Relaxed structures: ZrNbN2

In ZrNbN2, every Nb atom was replaced by V, Ta or W. Each began in the structure of ZrNbN2, and the atoms and the lattice relaxed within its symmetry.

ZrWN2 (P4/mmm), unstable to distortion according to a learned potential, relaxed in PBEsol (VASP):
{"group": "P4/mmm", "cell": {"a": 3.129, "c": 4.423}, "sites": [["N", "1a", 0, 0, 0], ["N", "1d", 0.5, 0.5, 0.5], ["W", "1b", 0, 0, 0.5], ["Zr", "1c", 0.5, 0.5, 0]]}

ZrVN2 (P4/mmm), held on the lattice of ZrNbN2, spin-polarized, relaxed in PBEsol (VASP):
{"group": "P4/mmm", "cell": {"a": 3.155, "c": 4.472}, "sites": [["N", "1a", 0, 0, 0], ["N", "1d", 0.5, 0.5, 0.5], ["V", "1b", 0, 0, 0.5], ["Zr", "1c", 0.5, 0.5, 0]]}
